Relaxed structures: Bi2Sb2SeTe5

In Bi2Sb2SeTe5, one Bi atom in 6 (site 1 of 2) was replaced by As or Sn. All runs used one cell of 30 atoms, in which the atoms and the lattice relaxed.

Bi2Sb2SeTe5 (Cm), relaxed in PBE+D3(BJ) (VASP):
{"group": "Cm", "cell": {"a": 7.434, "b": 4.292, "c": 19.955, "beta": 97.19}, "sites": [["Bi", "2a", 0.198, 0, 0.594], ["Bi", "2a", 0.3028, 0, 0.9082], ["Sb", "2a", 0.2045, 0.5, 0.112], ["Sb", "2a", 0.2964, 0.5, 0.3904], ["Se", "2a", 0.3951, 0, 0.1834], ["Te", "2a", 0.0052, 0, 0.0143], ["Te", "2a", 0.1008, 0, 0.3052], ["Te", "2a", 0.1052, 0.5, 0.8176], ["Te", "2a", 0.3956, 0.5, 0.6848], ["Te", "2a", 0.4965, 0, 0.4902]]}

As substituting for Bi (site 1 of 2) in Bi2Sb2SeTe5 (Cm), 1 in 6, relaxed in PBE+D3(BJ) (VASP):
30
Lattice="0.0013 7.3901 0.0012 6.4019 3.6961 0.0023 -2.1394 -1.2352 -19.7303" pbc="T T T"
Bi 2.128 3.694 -17.963
Bi 4.264 7.386 -17.962
As 0 0 -17.825
Te 1.964 1.134 -16.231
Te 4.423 4.829 -16.231
Te -0.007 5.109 -16.232
Te 4.228 2.441 -13.561
Te 0.002 2.51 -13.561
Te 2.176 6.137 -13.56
Bi -0.002 -0.001 -11.798
Bi 2.132 3.694 -11.725
Bi 4.266 7.39 -11.724
Te 2.114 1.221 -9.687
Te -0.003 4.942 -9.686
Te 4.28 4.917 -9.684
Sb -0.006 2.464 -7.692
Sb 4.263 2.461 -7.695
Sb 2.133 6.153 -7.691
Te -0.006 -0.003 -6
Te 2.127 3.688 -5.994
Te 4.258 7.388 -5.993
Se 2.131 1.23 -3.56
Se 0.005 4.929 -3.6
Se 4.273 4.93 -3.599
Sb -0.027 2.48 -2.148
Sb 4.302 2.484 -2.145
Sb 2.135 6.126 -2.147
Te 0.063 0.037 -0.211
Te 2.137 3.62 -0.204
Te 4.205 7.431 -0.202

Sn substituting for Bi (site 1 of 2) in Bi2Sb2SeTe5 (Cm), 1 in 6, relaxed in PBE+D3(BJ) (VASP):
30
Lattice="0.0049 7.3916 0.0042 6.4086 3.7 0.0084 -2.1556 -1.2445 -19.8127" pbc="T T T"
Sn -0.021 -0.012 -18.009
Bi 2.117 3.682 -17.961
Bi 4.252 7.383 -17.956
Te 2.065 1.192 -16.209
Te 4.287 4.893 -16.216
Te -0.022 4.958 -16.221
Te 0.002 2.471 -13.595
Te 4.266 2.463 -13.588
Te 2.146 6.157 -13.591
Bi -0.008 -0.005 -11.787
Bi 2.13 3.694 -11.775
Bi 4.269 7.389 -11.771
Te 2.125 1.227 -9.699
Te -0.006 4.927 -9.704
Te 4.268 4.923 -9.7
Sb -0.012 2.46 -7.714
Sb 4.255 2.457 -7.711
Sb 2.129 6.151 -7.71
Te -0.013 -0.008 -6.021
Te 2.118 3.687 -6.007
Te 4.256 7.382 -6.003
Se 0.004 4.933 -3.655
Se 4.279 4.929 -3.651
Se 2.146 1.239 -3.645
Sb 0.001 2.47 -2.202
Sb 4.283 2.473 -2.189
Sb 2.144 6.158 -2.198
Te 0.013 0.008 -0.279
Te 2.135 3.687 -0.272
Te 4.265 7.397 -0.267

Sn substituting for Bi (site 1 of 2) in Bi2Sb2SeTe5 (Cm), 1 in 6, relaxed in r2SCAN+D3(BJ) (VASP):
30
Lattice="0.0041 7.4128 0.0067 6.4258 3.71 0.0134 -2.1725 -1.2543 -20.3721" pbc="T T T"
Sn -0.032 -0.019 -18.57
Bi 2.105 3.685 -18.518
Bi 4.248 7.394 -18.511
Te 2.047 1.182 -16.795
Te 4.291 4.892 -16.8
Te -0.04 4.972 -16.807
Te -0.001 2.476 -13.848
Te 4.277 2.47 -13.836
Te 2.148 6.173 -13.841
Bi -0.01 -0.006 -12.067
Bi 2.134 3.705 -12.057
Bi 4.28 7.409 -12.05
Te 2.13 1.23 -9.969
Te -0.009 4.94 -9.976
Te 4.278 4.935 -9.969
Sb -0.014 2.463 -7.981
Sb 4.264 2.462 -7.978
Sb 2.13 6.169 -7.975
Te -0.015 -0.009 -6.305
Te 2.122 3.694 -6.289
Te 4.265 7.404 -6.282
Se 2.142 1.236 -3.627
Se -0.002 4.949 -3.639
Se 4.289 4.936 -3.633
Sb 0.001 2.476 -2.222
Sb 4.3 2.483 -2.203
Sb 2.148 6.176 -2.215
Te 0.008 0.005 -0.279
Te 2.136 3.689 -0.263
Te 4.267 7.418 -0.256
